Relaxed structures: GaP

In GaP, a fraction x of the P atoms was replaced by Sb. Every composition used one cell of 16 atoms with 8 of these sites, and the atoms and the lattice relaxed.

GaP (F-43m), relaxed in r2SCAN+D3(BJ)-ATM:
{"group": "F-43m", "cell": {"a": 5.432}, "sites": [["Ga", "4a", 0, 0, 0], ["P", "4d", 0.25, 0.25, 0.75]]}

Ga8SbP7 (F-43m), relaxed in r2SCAN:
{"group": "F-43m", "cell": {"a": 11.078}, "sites": [["Ga", "16e", 0.1182, 0.1182, 0.6182], ["Ga", "16e", 0.1255, 0.1255, 0.1255], ["P", "4c", 0.25, 0.25, 0.25], ["P", "24f", 0, 0, 0.2502], ["Sb", "4d", 0.25, 0.25, 0.75]]}

Ga8SbP7 (F-43m), relaxed in PBEsol:
{"group": "F-43m", "cell": {"a": 11.05}, "sites": [["Ga", "16e", 0.1181, 0.1181, 0.6181], ["Ga", "16e", 0.1255, 0.1255, 0.1255], ["P", "4c", 0.25, 0.25, 0.25], ["P", "24f", 0, 0, 0.25], ["Sb", "4d", 0.25, 0.25, 0.75]]}

Ga8SbP7 (F-43m), relaxed in r2SCAN+D3(BJ)-ATM:
{"group": "F-43m", "cell": {"a": 11.038}, "sites": [["Ga", "16e", 0.1182, 0.1182, 0.6182], ["Ga", "16e", 0.1255, 0.1255, 0.1255], ["P", "4c", 0.25, 0.25, 0.25], ["P", "24f", 0, 0, 0.2501], ["Sb", "4d", 0.25, 0.25, 0.75]]}

Ga2SbP (P-4m2), relaxed in r2SCAN+D3(BJ)-ATM:
{"group": "P-4m2", "cell": {"a": 4.072, "c": 5.791}, "sites": [["Ga", "2g", 0, 0.5, 0.2762], ["P", "1d", 0, 0, 0.5], ["Sb", "1b", 0.5, 0.5, 0]]}

Ga8Sb7P (F-43m), relaxed in r2SCAN:
{"group": "F-43m", "cell": {"a": 12.101}, "sites": [["Ga", "16e", 0.1179, 0.1179, 0.8821], ["Ga", "16e", 0.1254, 0.1254, 0.3746], ["P", "4a", 0, 0, 0], ["Sb", "4b", 0, 0, 0.5], ["Sb", "24g", 0.0002, 0.25, 0.75]]}

Ga8Sb7P (F-43m), relaxed in PBEsol:
{"group": "F-43m", "cell": {"a": 12.059}, "sites": [["Ga", "16e", 0.1177, 0.1177, 0.8823], ["Ga", "16e", 0.1254, 0.1254, 0.3746], ["P", "4a", 0, 0, 0], ["Sb", "4b", 0, 0, 0.5], ["Sb", "24g", 0.0005, 0.25, 0.75]]}

Ga8Sb7P (F-43m), relaxed in r2SCAN+D3(BJ)-ATM:
{"group": "F-43m", "cell": {"a": 12.049}, "sites": [["Ga", "16e", 0.1178, 0.1178, 0.8822], ["Ga", "16e", 0.1254, 0.1254, 0.3746], ["P", "4a", 0, 0, 0], ["Sb", "4b", 0, 0, 0.5], ["Sb", "24g", 0.0003, 0.25, 0.75]]}

GaSb (F-43m), relaxed in r2SCAN+D3(BJ)-ATM:
{"group": "F-43m", "cell": {"a": 6.106}, "sites": [["Ga", "4a", 0, 0, 0], ["Sb", "4d", 0.25, 0.25, 0.75]]}
